Relaxed structures: C6H8N2O3

Hydrostatic pressure was applied to C6H8N2O3. The atoms and the lattice relaxed at each pressure.

C6H8N2O3 (C2/c), relaxed in r2SCAN+D3(BJ):
{"group": "C2/c", "cell": {"a": 18.537, "b": 3.629, "c": 20.121, "beta": 100.24}, "sites": [["C", "8f", 0.0258, 0.0441, 0.381], ["C", "8f", 0.0964, 0.1706, 0.3629], ["C", "8f", 0.157, 0.4391, 0.2858], ["C", "8f", 0.161, 0.1246, 0.4092], ["C", "8f", 0.2243, 0.3989, 0.3283], ["C", "8f", 0.2264, 0.2385, 0.3912], ["H", "8f", 0.0352, 0.2446, 0.2096], ["H", "8f", 0.0646, 0.3639, 0.5544], ["H", "8f", 0.0767, 0.3268, 0.0047], ["H", "8f", 0.1062, 0.1894, 0.1082], ["H", "8f", 0.1531, 0.4337, 0.7365], ["H", "8f", 0.1593, 0.0002, 0.9576], ["H", "8f", 0.2217, 0.3014, 0.575], ["H", "8f", 0.2261, 0.0058, 0.6875], ["N", "8f", 0.0342, 0.1313, 0.1629], ["N", "8f", 0.094, 0.3262, 0.3021], ["O", "8f", 0.0229, 0.1234, 0.9344], ["O", "8f", 0.1009, 0.4562, 0.0453], ["O", "8f", 0.1016, 0.0327, 0.1491]]}

C6H8N2O3 (C2/c), relaxed in rVV10:
{"group": "C2/c", "cell": {"a": 18.619, "b": 3.658, "c": 20.137, "beta": 100.54}, "sites": [["C", "8f", 0.026, 0.0392, 0.3808], ["C", "8f", 0.0969, 0.1658, 0.3634], ["C", "8f", 0.1583, 0.4373, 0.2865], ["C", "8f", 0.1617, 0.1195, 0.4103], ["C", "8f", 0.2256, 0.3952, 0.3298], ["C", "8f", 0.2274, 0.2331, 0.3928], ["H", "8f", 0.0357, 0.2414, 0.2109], ["H", "8f", 0.0651, 0.3614, 0.5546], ["H", "8f", 0.0779, 0.3301, 0.0042], ["H", "8f", 0.1072, 0.1911, 0.1087], ["H", "8f", 0.1545, 0.434, 0.7371], ["H", "8f", 0.16, 0.0054, 0.959], ["H", "8f", 0.2207, 0.3086, 0.5729], ["H", "8f", 0.2245, 0.0103, 0.6856], ["N", "8f", 0.0342, 0.1293, 0.1636], ["N", "8f", 0.0948, 0.3236, 0.3024], ["O", "8f", 0.0228, 0.1309, 0.9345], ["O", "8f", 0.1023, 0.4605, 0.0454], ["O", "8f", 0.1026, 0.0325, 0.15]]}

C6H8N2O3 (C2/c), relaxed in r2SCAN+rVV10:
{"group": "C2/c", "cell": {"a": 18.424, "b": 3.587, "c": 20.14, "beta": 99.51}, "sites": [["C", "8f", 0.026, 0.0542, 0.3809], ["C", "8f", 0.0965, 0.1858, 0.3619], ["C", "8f", 0.1564, 0.4581, 0.2834], ["C", "8f", 0.1615, 0.1472, 0.4075], ["C", "8f", 0.2241, 0.4259, 0.3252], ["C", "8f", 0.2268, 0.267, 0.3884], ["H", "8f", 0.0354, 0.2531, 0.2091], ["H", "8f", 0.0641, 0.3583, 0.5527], ["H", "8f", 0.0775, 0.3273, 0.0035], ["H", "8f", 0.1066, 0.1947, 0.1066], ["H", "8f", 0.152, 0.4165, 0.7339], ["H", "8f", 0.1601, 0.0242, 0.4563], ["H", "8f", 0.221, 0.2675, 0.5782], ["H", "8f", 0.2264, 0.0262, 0.1912], ["N", "8f", 0.0344, 0.1391, 0.1624], ["N", "8f", 0.0935, 0.3395, 0.3008], ["O", "8f", 0.0234, 0.1143, 0.9345], ["O", "8f", 0.1012, 0.4616, 0.0436], ["O", "8f", 0.102, 0.0374, 0.1477]]}

C6H8N2O3 (C2/c), relaxed in HSE06+D3(BJ):
{"group": "C2/c", "cell": {"a": 18.526, "b": 3.787, "c": 20.051, "beta": 100.21}, "sites": [["C", "8f", 0.027, 0.0241, 0.3807], ["C", "8f", 0.0974, 0.1496, 0.3624], ["C", "8f", 0.1564, 0.4241, 0.2862], ["C", "8f", 0.1622, 0.1005, 0.4078], ["C", "8f", 0.224, 0.3824, 0.3279], ["C", "8f", 0.227, 0.217, 0.3899], ["H", "8f", 0.0333, 0.2332, 0.2079], ["H", "8f", 0.0651, 0.3762, 0.556], ["H", "8f", 0.077, 0.333, 0.005], ["H", "8f", 0.1054, 0.1819, 0.1088], ["H", "8f", 0.152, 0.4449, 0.7376], ["H", "8f", 0.1612, 0.0289, 0.9556], ["H", "8f", 0.2208, 0.3244, 0.5769], ["H", "8f", 0.2267, 0.0206, 0.6878], ["N", "8f", 0.033, 0.1153, 0.1622], ["N", "8f", 0.0942, 0.3091, 0.3026], ["O", "8f", 0.0247, 0.1446, 0.933], ["O", "8f", 0.0999, 0.026, 0.1483], ["O", "8f", 0.1007, 0.4498, 0.0466]]}

C6H8N2O3 (C2/c), at 1.5 GPa, relaxed in r2SCAN+D3(BJ):
{"group": "C2/c", "cell": {"a": 18.195, "b": 3.46, "c": 19.824, "beta": 99.94}, "sites": [["C", "8f", 0.0265, 0.0695, 0.3814], ["C", "8f", 0.0978, 0.2076, 0.3628], ["C", "8f", 0.1582, 0.4862, 0.2831], ["C", "8f", 0.1636, 0.1719, 0.4097], ["C", "8f", 0.2266, 0.4567, 0.3262], ["C", "8f", 0.2295, 0.2966, 0.3907], ["H", "8f", 0.036, 0.2708, 0.2109], ["H", "8f", 0.0643, 0.3465, 0.5515], ["H", "8f", 0.0792, 0.3255, 0.0028], ["H", "8f", 0.1076, 0.2053, 0.1068], ["H", "8f", 0.1535, 0.3873, 0.7326], ["H", "8f", 0.1623, 0.047, 0.4594], ["H", "8f", 0.2176, 0.2371, 0.5751], ["H", "8f", 0.2234, 0.0602, 0.1904], ["N", "8f", 0.0345, 0.1514, 0.1634], ["N", "8f", 0.0946, 0.3638, 0.3006], ["O", "8f", 0.0238, 0.1033, 0.9359], ["O", "8f", 0.1026, 0.0434, 0.1489], ["O", "8f", 0.1029, 0.4703, 0.0433]]}

C6H8N2O3 (C2/c), at 1.5 GPa, relaxed in rVV10:
{"group": "C2/c", "cell": {"a": 18.342, "b": 3.492, "c": 19.839, "beta": 100.38}, "sites": [["C", "8f", 0.0266, 0.0635, 0.3811], ["C", "8f", 0.0981, 0.2012, 0.3637], ["C", "8f", 0.1596, 0.4818, 0.2846], ["C", "8f", 0.1637, 0.1634, 0.4115], ["C", "8f", 0.2277, 0.4484, 0.3287], ["C", "8f", 0.2299, 0.2865, 0.3933], ["H", "8f", 0.0365, 0.2678, 0.2124], ["H", "8f", 0.0649, 0.3456, 0.5524], ["H", "8f", 0.08, 0.3279, 0.0028], ["H", "8f", 0.1083, 0.2046, 0.108], ["H", "8f", 0.1554, 0.3897, 0.734], ["H", "8f", 0.1622, 0.0381, 0.4613], ["H", "8f", 0.2174, 0.2507, 0.5718], ["H", "8f", 0.222, 0.0498, 0.1874], ["N", "8f", 0.0343, 0.1477, 0.1644], ["N", "8f", 0.0956, 0.3602, 0.3012], ["O", "8f", 0.0235, 0.1128, 0.9358], ["O", "8f", 0.1033, 0.0409, 0.1504], ["O", "8f", 0.1039, 0.4728, 0.044]]}

C6H8N2O3 (C2/c), at 1.5 GPa, relaxed in r2SCAN+rVV10:
{"group": "C2/c", "cell": {"a": 18.18, "b": 3.437, "c": 19.823, "beta": 99.91}, "sites": [["C", "8f", 0.0264, 0.0709, 0.3814], ["C", "8f", 0.0977, 0.2097, 0.3629], ["C", "8f", 0.1582, 0.4887, 0.2831], ["C", "8f", 0.1636, 0.1741, 0.4099], ["C", "8f", 0.2267, 0.4593, 0.3261], ["C", "8f", 0.2296, 0.2992, 0.3907], ["H", "8f", 0.0362, 0.2723, 0.211], ["H", "8f", 0.0643, 0.3456, 0.5514], ["H", "8f", 0.0793, 0.3241, 0.0026], ["H", "8f", 0.1079, 0.2051, 0.1067], ["H", "8f", 0.1536, 0.3847, 0.7324], ["H", "8f", 0.1622, 0.0488, 0.4596], ["H", "8f", 0.2175, 0.2345, 0.575], ["H", "8f", 0.2232, 0.0633, 0.1906], ["N", "8f", 0.0346, 0.1522, 0.1635], ["N", "8f", 0.0946, 0.366, 0.3006], ["O", "8f", 0.0235, 0.1026, 0.9361], ["O", "8f", 0.1028, 0.0426, 0.149], ["O", "8f", 0.1031, 0.4704, 0.0431]]}

C6H8N2O3 (C2/c), at 1.5 GPa, relaxed in HSE06+D3(BJ):
{"group": "C2/c", "cell": {"a": 18.227, "b": 3.546, "c": 19.741, "beta": 100.34}, "sites": [["C", "8f", 0.0273, 0.0603, 0.3811], ["C", "8f", 0.0985, 0.1975, 0.363], ["C", "8f", 0.1581, 0.4796, 0.2845], ["C", "8f", 0.1641, 0.1574, 0.41], ["C", "8f", 0.2266, 0.4456, 0.3276], ["C", "8f", 0.2297, 0.2815, 0.3916], ["H", "8f", 0.0347, 0.2709, 0.21], ["H", "8f", 0.0644, 0.3492, 0.5524], ["H", "8f", 0.0792, 0.3336, 0.003], ["H", "8f", 0.107, 0.2056, 0.1083], ["H", "8f", 0.1534, 0.3897, 0.7344], ["H", "8f", 0.1631, 0.029, 0.4594], ["H", "8f", 0.2173, 0.256, 0.5742], ["H", "8f", 0.2236, 0.0484, 0.1887], ["N", "8f", 0.0335, 0.147, 0.1632], ["N", "8f", 0.0951, 0.3573, 0.3015], ["O", "8f", 0.025, 0.1151, 0.9349], ["O", "8f", 0.1012, 0.0447, 0.1493], ["O", "8f", 0.1025, 0.4714, 0.0442]]}

C6H8N2O3 (C2/c), at 3 GPa, relaxed in r2SCAN+D3(BJ):
{"group": "C2/c", "cell": {"a": 18.011, "b": 3.36, "c": 19.616, "beta": 100.08}, "sites": [["C", "8f", 0.0269, 0.0797, 0.3816], ["C", "8f", 0.0987, 0.2232, 0.3634], ["C", "8f", 0.1594, 0.4928, 0.7826], ["C", "8f", 0.1651, 0.1908, 0.4111], ["C", "8f", 0.2284, 0.4818, 0.3264], ["C", "8f", 0.2315, 0.3211, 0.3919], ["H", "8f", 0.0366, 0.2827, 0.2121], ["H", "8f", 0.0644, 0.3397, 0.5507], ["H", "8f", 0.0804, 0.3219, 0.0022], ["H", "8f", 0.1083, 0.2111, 0.1067], ["H", "8f", 0.1546, 0.3662, 0.7314], ["H", "8f", 0.1639, 0.0641, 0.4614], ["H", "8f", 0.2151, 0.2106, 0.5734], ["H", "8f", 0.2214, 0.0894, 0.1904], ["N", "8f", 0.0345, 0.1587, 0.1641], ["N", "8f", 0.0954, 0.3809, 0.3003], ["O", "8f", 0.0239, 0.0969, 0.9369], ["O", "8f", 0.1031, 0.0454, 0.1495], ["O", "8f", 0.1041, 0.4746, 0.0429]]}

C6H8N2O3 (C2/c), at 3 GPa, relaxed in rVV10:
{"group": "C2/c", "cell": {"a": 18.172, "b": 3.391, "c": 19.647, "beta": 100.41}, "sites": [["C", "8f", 0.0271, 0.0746, 0.3814], ["C", "8f", 0.099, 0.2175, 0.3641], ["C", "8f", 0.1607, 0.4967, 0.7839], ["C", "8f", 0.1652, 0.1826, 0.4125], ["C", "8f", 0.2294, 0.4738, 0.3286], ["C", "8f", 0.2318, 0.3111, 0.3941], ["H", "8f", 0.0368, 0.281, 0.2135], ["H", "8f", 0.0647, 0.3382, 0.5515], ["H", "8f", 0.081, 0.3243, 0.0022], ["H", "8f", 0.1088, 0.211, 0.1078], ["H", "8f", 0.1564, 0.3681, 0.7326], ["H", "8f", 0.1638, 0.0551, 0.463], ["H", "8f", 0.2151, 0.2244, 0.5706], ["H", "8f", 0.2202, 0.0793, 0.1877], ["N", "8f", 0.0343, 0.1555, 0.1651], ["N", "8f", 0.0963, 0.3783, 0.3008], ["O", "8f", 0.0237, 0.105, 0.9368], ["O", "8f", 0.1035, 0.0437, 0.1509], ["O", "8f", 0.1048, 0.4776, 0.0436]]}

C6H8N2O3 (C2/c), at 3 GPa, relaxed in r2SCAN+rVV10:
{"group": "C2/c", "cell": {"a": 18.001, "b": 3.343, "c": 19.619, "beta": 100.06}, "sites": [["C", "8f", 0.0268, 0.0809, 0.3817], ["C", "8f", 0.0987, 0.225, 0.3635], ["C", "8f", 0.1594, 0.4905, 0.7826], ["C", "8f", 0.1651, 0.1926, 0.4112], ["C", "8f", 0.2285, 0.4841, 0.3264], ["C", "8f", 0.2315, 0.3233, 0.3919], ["H", "8f", 0.0366, 0.2843, 0.2122], ["H", "8f", 0.0643, 0.3387, 0.5507], ["H", "8f", 0.0805, 0.3209, 0.0021], ["H", "8f", 0.1085, 0.2113, 0.1066], ["H", "8f", 0.1546, 0.3639, 0.7312], ["H", "8f", 0.1639, 0.0653, 0.4615], ["H", "8f", 0.2149, 0.2085, 0.5734], ["H", "8f", 0.2212, 0.0922, 0.1905], ["N", "8f", 0.0346, 0.1595, 0.1641], ["N", "8f", 0.0953, 0.3831, 0.3003], ["O", "8f", 0.0237, 0.0962, 0.937], ["O", "8f", 0.1032, 0.045, 0.1495], ["O", "8f", 0.1042, 0.475, 0.0429]]}

C6H8N2O3 (C2/c), at 3 GPa, relaxed in HSE06+D3(BJ):
{"group": "C2/c", "cell": {"a": 18.023, "b": 3.416, "c": 19.542, "beta": 100.28}, "sites": [["C", "8f", 0.0273, 0.0739, 0.3813], ["C", "8f", 0.0991, 0.2175, 0.3634], ["C", "8f", 0.1594, 0.4952, 0.7836], ["C", "8f", 0.1652, 0.1829, 0.4112], ["C", "8f", 0.2283, 0.477, 0.3275], ["C", "8f", 0.2314, 0.3133, 0.3926], ["H", "8f", 0.0356, 0.2848, 0.2115], ["H", "8f", 0.0645, 0.3411, 0.5514], ["H", "8f", 0.0803, 0.3279, 0.0024], ["H", "8f", 0.108, 0.2124, 0.108], ["H", "8f", 0.1546, 0.3654, 0.7325], ["H", "8f", 0.164, 0.0544, 0.4614], ["H", "8f", 0.2152, 0.2205, 0.5726], ["H", "8f", 0.2215, 0.0844, 0.189], ["N", "8f", 0.0339, 0.157, 0.164], ["N", "8f", 0.0958, 0.3776, 0.3008], ["O", "8f", 0.0247, 0.1051, 0.9359], ["O", "8f", 0.102, 0.0482, 0.1499], ["O", "8f", 0.1037, 0.4758, 0.0435]]}

C6H8N2O3 (C2/c), at 6 GPa, relaxed in r2SCAN+D3(BJ):
{"group": "C2/c", "cell": {"a": 17.739, "b": 3.229, "c": 19.324, "beta": 100.23}, "sites": [["C", "8f", 0.0276, 0.0923, 0.3819], ["C", "8f", 0.1002, 0.2438, 0.3642], ["C", "8f", 0.1613, 0.4634, 0.782], ["C", "8f", 0.1674, 0.218, 0.413], ["C", "8f", 0.231, 0.4795, 0.827], ["C", "8f", 0.2343, 0.3595, 0.3937], ["H", "8f", 0.0372, 0.2977, 0.214], ["H", "8f", 0.0641, 0.3313, 0.5499], ["H", "8f", 0.0819, 0.3162, 0.0015], ["H", "8f", 0.109, 0.2188, 0.1063], ["H", "8f", 0.1563, 0.3377, 0.7296], ["H", "8f", 0.1663, 0.0882, 0.4641], ["H", "8f", 0.2116, 0.1663, 0.5707], ["H", "8f", 0.2185, 0.1363, 0.19], ["N", "8f", 0.0344, 0.1665, 0.1651], ["N", "8f", 0.0966, 0.4034, 0.2999], ["O", "8f", 0.0242, 0.0892, 0.9381], ["O", "8f", 0.1035, 0.0468, 0.1501], ["O", "8f", 0.1054, 0.4798, 0.0428]]}

C6H8N2O3 (C2/c), at 6 GPa, relaxed in rVV10:
{"group": "C2/c", "cell": {"a": 17.886, "b": 3.256, "c": 19.392, "beta": 100.35}, "sites": [["C", "8f", 0.0279, 0.0873, 0.3815], ["C", "8f", 0.1006, 0.2393, 0.3646], ["C", "8f", 0.1627, 0.4664, 0.7829], ["C", "8f", 0.1674, 0.2136, 0.414], ["C", "8f", 0.2318, 0.4827, 0.8288], ["C", "8f", 0.2344, 0.3556, 0.3956], ["H", "8f", 0.0373, 0.2947, 0.2152], ["H", "8f", 0.0644, 0.3319, 0.5506], ["H", "8f", 0.0825, 0.3165, 0.0017], ["H", "8f", 0.1093, 0.2159, 0.1073], ["H", "8f", 0.1581, 0.34, 0.7306], ["H", "8f", 0.166, 0.0838, 0.4652], ["H", "8f", 0.2118, 0.1712, 0.5683], ["H", "8f", 0.2175, 0.133, 0.1877], ["N", "8f", 0.034, 0.161, 0.1661], ["N", "8f", 0.0976, 0.4003, 0.3001], ["O", "8f", 0.024, 0.0965, 0.938], ["O", "8f", 0.1038, 0.0425, 0.1514], ["O", "8f", 0.1062, 0.4802, 0.0434]]}

C6H8N2O3 (C2/c), at 6 GPa, relaxed in r2SCAN+rVV10:
{"group": "C2/c", "cell": {"a": 17.732, "b": 3.218, "c": 19.329, "beta": 100.21}, "sites": [["C", "8f", 0.0276, 0.0931, 0.3819], ["C", "8f", 0.1002, 0.2451, 0.3642], ["C", "8f", 0.1613, 0.4617, 0.782], ["C", "8f", 0.1674, 0.2192, 0.413], ["C", "8f", 0.231, 0.4773, 0.827], ["C", "8f", 0.2344, 0.3614, 0.3938], ["H", "8f", 0.0373, 0.2986, 0.2141], ["H", "8f", 0.064, 0.3308, 0.5499], ["H", "8f", 0.0819, 0.3154, 0.0014], ["H", "8f", 0.1091, 0.2188, 0.1062], ["H", "8f", 0.1563, 0.3358, 0.7296], ["H", "8f", 0.1663, 0.0887, 0.4642], ["H", "8f", 0.2114, 0.1641, 0.5706], ["H", "8f", 0.2184, 0.1393, 0.19], ["N", "8f", 0.0345, 0.1668, 0.1652], ["N", "8f", 0.0965, 0.4049, 0.2999], ["O", "8f", 0.024, 0.0889, 0.9382], ["O", "8f", 0.1036, 0.0462, 0.1502], ["O", "8f", 0.1055, 0.4798, 0.0427]]}

C6H8N2O3 (C2/c), at 6 GPa, relaxed in HSE06+D3(BJ):
{"group": "C2/c", "cell": {"a": 17.745, "b": 3.262, "c": 19.262, "beta": 100.36}, "sites": [["C", "8f", 0.028, 0.0889, 0.3817], ["C", "8f", 0.1006, 0.2406, 0.3641], ["C", "8f", 0.1614, 0.4642, 0.7826], ["C", "8f", 0.1675, 0.2121, 0.413], ["C", "8f", 0.231, 0.4841, 0.8276], ["C", "8f", 0.2344, 0.3521, 0.3941], ["H", "8f", 0.0361, 0.3018, 0.2133], ["H", "8f", 0.0641, 0.3309, 0.5503], ["H", "8f", 0.0817, 0.3218, 0.0017], ["H", "8f", 0.1087, 0.2207, 0.1075], ["H", "8f", 0.1564, 0.3349, 0.7305], ["H", "8f", 0.1664, 0.0812, 0.464], ["H", "8f", 0.2115, 0.177, 0.5704], ["H", "8f", 0.2184, 0.1303, 0.1892], ["N", "8f", 0.0338, 0.1668, 0.1651], ["N", "8f", 0.097, 0.4024, 0.3002], ["O", "8f", 0.0249, 0.0947, 0.9373], ["O", "8f", 0.1025, 0.0504, 0.1506], ["O", "8f", 0.1051, 0.4818, 0.0432]]}
